HfTi3Ir2Al16 (I4mm)

This crystal was built from Hf2IrAl8 (P4/mmm) by replacing 75% of the Hf by Ti in an ordered pattern.

The geometry is from r2SCAN (our DFT code, 500 eV cutoff) under symmetry constraints. Values from the hybrid HSE06 (our DFT code), PBEsol (VASP) and the machine-learned potential PET-OMat-S follow a separate relaxation.

Computing times, on virtual CPUs of a shared AMD EPYC server
Method | k-points | One run
r2SCAN (our DFT code) | 6×6×6 | 2.2 min on 1 CPU
r2SCAN (VASP) | 6×6×6 | not given
PBEsol (VASP) | 6×6×6 | not given
TM (VASP) | 6×6×6 | not given
r2SCAN+D3(BJ)-ATM (our DFT code) | 6×6×6 | 85 s on 1 CPU
HSE06 (our DFT code) | 6×6×6 | 81 s on 16 CPUs
PET-OMat-S | n/a | under 1 s on 1 CPU
One run is the wall time to compute the 22-atom cell from scratch, at fixed geometry with those k-points, plus any analysis of its bands, orbitals and charges, which differs between methods.

HSE06 tends to make a metal's bands too wide and its moments too large, so a GGA is often nearer to measurement. The density of states is a broadened average over interpolated bands, and can be 20% or more from the value at the Fermi level itself.

data_HfTi3Ir2Al16
_symmetry_space_group_name_H-M 'I4mm'
_symmetry_Int_Tables_number 107
_cell_length_a 5.796
_cell_length_b 5.796
_cell_length_c 21.192
_cell_angle_alpha 90
_cell_angle_beta 90
_cell_angle_gamma 90
loop_
_atom_site_label
_atom_site_fract_x
_atom_site_fract_y
_atom_site_fract_z
Al1 0.2529 0.2529 0.2482
Al2 0 0.5 0.1568
Al3 0 0.5 0.3428
Al4 0.2502 0.2502 0.0667
Al5 0.2516 0.2516 0.4352
Ti1 0 0 0.1582
Ti2 0 0 0.6577
Hf1 0 0 0.3414
Ti3 0 0 0.8416
Ir1 0 0 0.001
Ir2 0 0 0.5005

At 0 K, PET-OMat-S finds no imaginary vibration at the zone centre.

Method | Formation energy (eV/atom) | Volume per atom (Å³) | Bulk modulus (GPa) | Density of states within 0.4 eV of E_F (states/eV per atom)
r2SCAN | −0.532 | 16.18 | n/a | 0.41
HSE06 | −0.546 | 16.18 | n/a | 0.34
PBEsol | −0.475 | 16.10 | n/a | 0.45
PET-OMat-S | −0.482 | 16.51 | 111 | n/a

It has no band gap in r2SCAN. It has none in HSE06 either.